Relaxed structures: Ru7Rh3

The amount of Fe in Ru7Rh3 was varied, by putting it in place of one Rh atom (site 2 of 3) in cells of 30 and 20 atoms. In each cell the atoms and the lattice relaxed.

Fe substituting for Rh (site 2 of 3) in Ru7Rh3 (P3m1), 11.1% Fe, spin-polarized, relaxed in PBEsol (VASP):
{"group": "P31m", "cell": {"a": 4.654, "c": 21.276}, "sites": [["Fe", "1a", 0, 0, 0.652], ["Rh", "2b", "1/3", "2/3", 0.6514], ["Rh", "3c", 0, 0.6667, 0.9496], ["Rh", "3c", 0, 0.6694, 0.5499], ["Ru", "1a", 0, 0, 0.0516], ["Ru", "1a", 0, 0, 0.2502], ["Ru", "1a", 0, 0, 0.449], ["Ru", "1a", 0, 0, 0.8475], ["Ru", "2b", "1/3", "2/3", 0.0516], ["Ru", "2b", "1/3", "2/3", 0.2502], ["Ru", "2b", "1/3", "2/3", 0.4489], ["Ru", "2b", "1/3", "2/3", 0.8478], ["Ru", "3c", 0, 0.6666, 0.3506], ["Ru", "3c", 0, 0.6667, 0.1499], ["Ru", "3c", 0, 0.6698, 0.7499]]}

Fe substituting for Rh (site 2 of 3) in Ru7Rh3 (P3m1), 16.7% Fe, spin-polarized, relaxed in PBEsol (VASP) (doubtful):
20
Lattice="2.6865 0 0 -1.3433 2.3266 0 0 0 42.4278" pbc="T T T"
Rh 0 1.551 1.147
Ru 1.343 0.776 3.317
Ru 0 1.551 5.411
Fe 1.343 0.776 7.407
Rh 0 1.551 9.443
Ru 1.343 0.776 11.607
Ru 0 1.551 13.7
Ru 1.343 0.776 15.831
Ru 0 1.551 17.958
Ru 1.343 0.776 20.05
Rh 0 1.551 22.225
Ru 1.343 0.776 24.393
Ru 0 1.551 26.46
Rh 1.343 0.776 28.6
Rh 0 1.551 30.819
Ru 1.343 0.776 32.96
Ru 0 1.551 35.052
Ru 1.343 0.776 37.181
Ru 0 1.551 39.315
Ru 1.343 0.776 41.402
